Relaxed structures: MgAl2O4

In MgAl2O4, one Al atom in 16 was replaced by Mn, Fe or Cu. All runs used one cell of 56 atoms, in which the atoms and the lattice relaxed.

Mn substituting for Al in MgAl2O4 (Fd-3m), 1 in 16, spin-polarized, relaxed in r2SCAN (VASP):
{"group": "C2/m", "cell": {"a": 11.434, "b": 11.419, "c": 8.142, "beta": 90.31}, "sites": [["Al", "2d", 0, 0.5, 0.5], ["Al", "4e", 0.25, 0.25, 0], ["Al", "4g", 0, 0.2509, 0], ["Al", "4i", 0.248, 0.5, 0.5026], ["Al", "8j", 0.1256, 0.3748, 0.2504], ["Al", "8j", 0.126, 0.1244, 0.2443], ["Mg", "4i", 0.1234, 0.5, 0.8755], ["Mg", "4i", 0.1261, 0, 0.8783], ["Mg", "8j", 0.1242, 0.2501, 0.6262], ["Mn", "2c", 0, 0, 0.5], ["O", "4i", 0.0142, 0.5, 0.2648], ["O", "4i", 0.0193, 0, 0.2404], ["O", "4i", 0.2377, 0.5, 0.2666], ["O", "4i", 0.2392, 0, 0.2633], ["O", "8j", 0.0139, 0.2499, 0.2353], ["O", "8j", 0.1246, 0.3881, 0.4864], ["O", "8j", 0.1249, 0.3626, 0.0152], ["O", "8j", 0.1268, 0.1409, 0.0111], ["O", "8j", 0.1276, 0.113, 0.4818], ["O", "8j", 0.2369, 0.2499, 0.236]]}

Mn substituting for Al in MgAl2O4 (Fd-3m), 1 in 16, spin-polarized, relaxed in PBEsol (VASP):
{"group": "C2/m", "cell": {"a": 11.466, "b": 11.455, "c": 8.168, "beta": 90.29}, "sites": [["Al", "2d", 0, 0.5, 0.5], ["Al", "4e", 0.25, 0.25, 0], ["Al", "4g", 0, 0.251, 0], ["Al", "4i", 0.2484, 0.5, 0.5023], ["Al", "8j", 0.1256, 0.3748, 0.2504], ["Al", "8j", 0.1257, 0.1243, 0.2445], ["Mg", "4i", 0.1235, 0.5, 0.8753], ["Mg", "4i", 0.1261, 0, 0.8785], ["Mg", "8j", 0.1241, 0.2499, 0.6261], ["Mn", "2c", 0, 0, 0.5], ["O", "4i", 0.0141, 0.5, 0.2649], ["O", "4i", 0.0192, 0, 0.2401], ["O", "4i", 0.2379, 0.5, 0.2665], ["O", "4i", 0.2391, 0, 0.2636], ["O", "8j", 0.0138, 0.25, 0.2353], ["O", "8j", 0.1248, 0.3879, 0.4864], ["O", "8j", 0.1249, 0.3627, 0.0152], ["O", "8j", 0.1266, 0.1126, 0.4821], ["O", "8j", 0.1268, 0.1409, 0.0111], ["O", "8j", 0.2369, 0.2498, 0.2364]]}

Fe substituting for Al in MgAl2O4 (Fd-3m), 1 in 16, spin-polarized, relaxed in r2SCAN (VASP):
{"group": "R-3m", "cell": {"a": 11.442, "c": 14.068}, "sites": [["Al", "9d", 0, 0.5, 0.5], ["Al", "18f", 0, 0.25, 0], ["Al", "18h", 0.0836, 0.1672, 0.6689], ["Fe", "3b", 0, 0, 0.5], ["Mg", "6c", 0, 0, 0.1238], ["Mg", "18h", 0.0015, 0.5007, 0.8746], ["O", "6c", 0, 0, 0.2618], ["O", "18h", 0.0008, 0.5004, 0.264], ["O", "18h", 0.0768, 0.1535, 0.4061], ["O", "18h", 0.0923, 0.1847, 0.9216], ["O", "36i", 0.0188, 0.26, 0.7464]]}

Fe substituting for Al in MgAl2O4 (Fd-3m), 1 in 16, spin-polarized, relaxed in PBEsol (VASP):
{"group": "R-3m", "cell": {"a": 11.48, "c": 14.109}, "sites": [["Al", "9d", 0, 0.5, 0.5], ["Al", "18f", 0, 0.25, 0], ["Al", "18h", 0.0836, 0.1672, 0.6687], ["Fe", "3b", 0, 0, 0.5], ["Mg", "6c", 0, 0, 0.1239], ["Mg", "18h", 0.0015, 0.5007, 0.8746], ["O", "6c", 0, 0, 0.2619], ["O", "18h", 0.0008, 0.5004, 0.2639], ["O", "18h", 0.0768, 0.1535, 0.4063], ["O", "18h", 0.0923, 0.1846, 0.9216], ["O", "36i", 0.0187, 0.26, 0.7464]]}

Cu substituting for Al in MgAl2O4 (Fd-3m), 1 in 16, spin-polarized, relaxed in r2SCAN (VASP):
{"group": "R-3m", "cell": {"a": 11.43, "c": 14.049}, "sites": [["Al", "9d", 0, 0.5, 0.5], ["Al", "18f", 0, 0.2501, 0], ["Al", "18h", 0.0834, 0.1667, 0.6682], ["Cu", "3b", 0, 0, 0.5], ["Mg", "6c", 0, 0, 0.1241], ["Mg", "18h", 0.0007, 0.5003, 0.8741], ["O", "6c", 0, 0, 0.2619], ["O", "18h", 0.0006, 0.5003, 0.2641], ["O", "18h", 0.0761, 0.1523, 0.4071], ["O", "18h", 0.0924, 0.1848, 0.9215], ["O", "36i", 0.0183, 0.2596, 0.7461]]}

Cu substituting for Al in MgAl2O4 (Fd-3m), 1 in 16, spin-polarized, relaxed in PBEsol (VASP):
{"group": "R-3m", "cell": {"a": 11.467, "c": 14.096}, "sites": [["Al", "9d", 0, 0.5, 0.5], ["Al", "18f", 0, 0.2501, 0], ["Al", "18h", 0.0833, 0.1666, 0.6682], ["Cu", "3b", 0, 0, 0.5], ["Mg", "6c", 0, 0, 0.124], ["Mg", "18h", 0.0006, 0.5003, 0.8741], ["O", "6c", 0, 0, 0.2617], ["O", "18h", 0.0006, 0.5003, 0.264], ["O", "18h", 0.0761, 0.1523, 0.4069], ["O", "18h", 0.0924, 0.1848, 0.9214], ["O", "36i", 0.0182, 0.2595, 0.7461]]}
